Relaxed structures: BaBi3

In BaBi3, every Ba atom was replaced by Ca or Sr. Each began in the structure of BaBi3, and the atoms and the lattice relaxed within its symmetry.

BaBi3 (Pm-3m), relaxed in PBEsol (VASP):
{"group": "Pm-3m", "cell": {"a": 5.058}, "sites": [["Ba", "1a", 0, 0, 0], ["Bi", "3c", 0, 0.5, 0.5]]}

BaBi3 (Pm-3m), relaxed in LDA (GPAW):
{"group": "Pm-3m", "cell": {"a": 5.019}, "sites": [["Ba", "1a", 0, 0, 0], ["Bi", "3c", 0, 0.5, 0.5]]}

BaBi3 (Pm-3m), relaxed in PW91 (SIESTA):
{"group": "Pm-3m", "cell": {"a": 5.181}, "sites": [["Ba", "1a", 0, 0, 0], ["Bi", "3c", 0, 0.5, 0.5]]}

CaBi3 (Pm-3m), relaxed in PBEsol (VASP):
{"group": "Pm-3m", "cell": {"a": 4.915}, "sites": [["Bi", "3c", 0, 0.5, 0.5], ["Ca", "1a", 0, 0, 0]]}

CaBi3 (Pm-3m), relaxed in LDA (GPAW):
{"group": "Pm-3m", "cell": {"a": 4.862}, "sites": [["Bi", "3c", 0, 0.5, 0.5], ["Ca", "1a", 0, 0, 0]]}

CaBi3 (Pm-3m), relaxed in PW91 (SIESTA):
{"group": "Pm-3m", "cell": {"a": 5.012}, "sites": [["Bi", "3c", 0, 0.5, 0.5], ["Ca", "1a", 0, 0, 0]]}

SrBi3 (Pm-3m), relaxed in LDA (GPAW):
{"group": "Pm-3m", "cell": {"a": 4.935}, "sites": [["Bi", "3c", 0, 0.5, 0.5], ["Sr", "1a", 0, 0, 0]]}

SrBi3 (Pm-3m), relaxed in PW91 (SIESTA):
{"group": "Pm-3m", "cell": {"a": 5.091}, "sites": [["Bi", "3c", 0, 0.5, 0.5], ["Sr", "1a", 0, 0, 0]]}

CaBi3 (Pm-3m), held on the lattice of BaBi3, relaxed in PBEsol (VASP):
{"group": "Pm-3m", "cell": {"a": 5.058}, "sites": [["Bi", "3c", 0, 0.5, 0.5], ["Ca", "1a", 0, 0, 0]]}

CaBi3 (Pm-3m), held on the lattice of BaBi3, relaxed in LDA (GPAW):
{"group": "Pm-3m", "cell": {"a": 5.019}, "sites": [["Bi", "3c", 0, 0.5, 0.5], ["Ca", "1a", 0, 0, 0]]}

CaBi3 (Pm-3m), held on the lattice of BaBi3, relaxed in PW91 (SIESTA):
{"group": "Pm-3m", "cell": {"a": 5.181}, "sites": [["Bi", "3c", 0, 0.5, 0.5], ["Ca", "1a", 0, 0, 0]]}
